Relaxed structures: NpOs2Si2

Films of NpOs2Si2 with (100) faces were cut to different thicknesses. Each has the bulk's composition, and bare surfaces. Indices refer to the conventional cell of the ordered crystal (I4/mmm). The in-plane lattice was held at the bulk's, and all atoms relaxed.

The (100) surface of NpOs2Si2 (I4/mmm), 4.1 Å film, spin-polarized, relaxed in PBEsol (doubtful):
10
Lattice="9.6202 0 0 0 4.1083 0 0 0 15.0543" pbc="T T F"
Si 1.263 2.054 5.91
Si 8.357 2.054 5.91
Os 2.21 0 6.757
Os 7.41 0 6.757
Np 4.81 2.054 7.388
Np 0 0 7.667
Os 2.6 2.054 8.297
Os 7.02 2.054 8.297
Si 3.547 0 9.145
Si 6.073 0 9.145

The (100) surface of NpOs2Si2 (I4/mmm), 4.1 Å film, spin-polarized, relaxed in r2SCAN (doubtful):
10
Lattice="9.6299 0 0 0 4.1859 0 0 0 15.0543" pbc="T T F"
Si 1.239 2.093 6.145
Si 8.39 2.093 6.145
Os 2.327 0 6.761
Os 7.303 0 6.761
Np 4.815 2.093 6.875
Np 0 0 8.18
Os 2.488 2.093 8.294
Os 7.142 2.093 8.294
Si 3.575 0 8.91
Si 6.054 0 8.91

The (100) surface of NpOs2Si2 (I4/mmm), 6.2 Å film, spin-polarized, relaxed in PBEsol:
15
Lattice="9.6202 0 0 0 4.1083 0 0 0 17.1086" pbc="T T F"
Si 1.286 2.054 6.402
Si 8.334 2.054 6.402
Np 4.81 2.054 6.506
Os 2.506 0 6.556
Os 7.114 0 6.556
Np 0 0 8.554
Si 3.631 0 8.554
Si 5.989 0 8.554
Os 2.38 2.054 8.554
Os 7.24 2.054 8.554
Os 2.506 0 10.552
Os 7.114 0 10.552
Np 4.81 2.054 10.603
Si 1.286 2.054 10.707
Si 8.334 2.054 10.707
